In3Al2GaS2Se4 (Cm)

This crystal was modelled from In3Ga3S2Se4 (Cm; itself made from GaSe by substitution) by replacing 66.7% of the Ga by Al in an ordered pattern.

We optimised the atoms and lattice with plane-wave PBE+D3(BJ) in VASP, keeping the symmetry. We then ran the hybrid PBE0@PBE (GPAW) on the result. For comparison we relaxed it with the machine-learned potential SevenNet-l3i5+D3(BJ).

Computing times, on virtual CPUs of a shared server
Method | k-points | One run
PBE+D3(BJ) (VASP) | 7×7×7 | not given
PBE0@PBE (GPAW) | 4×4×4 | 25 min on 8 CPUs
SevenNet-l3i5+D3(BJ) | n/a | under 1 s on 1 CPU
One run is the wall time to compute the 12-atom cell from scratch, at fixed geometry with those k-points, plus any analysis of its bands, orbitals and charges, which differs between methods.

The formation energy's elemental references include the S8 molecule.

data_In3Al2GaS2Se4
_symmetry_space_group_name_H-M 'Cm'
_symmetry_Int_Tables_number 8
_cell_length_a 16.422
_cell_length_b 3.819
_cell_length_c 11.98
_cell_angle_alpha 90
_cell_angle_beta 124.87
_cell_angle_gamma 90
loop_
_atom_site_label
_atom_site_fract_x
_atom_site_fract_y
_atom_site_fract_z
S1 0.6485 0 0.5889
S2 0.9172 0 0.5241
Al1 0.9222 0 0.022
Ga1 0.5973 0 0.3553
Al2 0.2505 0 0.6795
Se1 0.9764 0 0.2615
Se2 0.2557 0 0.1847
Se3 0.3057 0 0.9206
Se4 0.5862 0 0.8489
In1 0.7416 0 0.3211
In2 0.3976 0 0.6459
In3 0.0651 0 0.9813

At 0 K, SevenNet-l3i5+D3(BJ) finds no imaginary vibration in a supercell of 24 atoms.

Method | Band gap (eV) | Formation energy (eV/atom) | Volume per atom (Å³) | Bulk modulus (GPa)
PBE+D3(BJ) | 1.00 | −0.580 | 25.69 | n/a
PBE0@PBE | 2.36 | n/a | n/a | n/a
SevenNet-l3i5+D3(BJ) | n/a | −0.584 | 25.97 | 27

In PBE+D3(BJ) the gap is direct; the valence edge is mainly Se p and S p.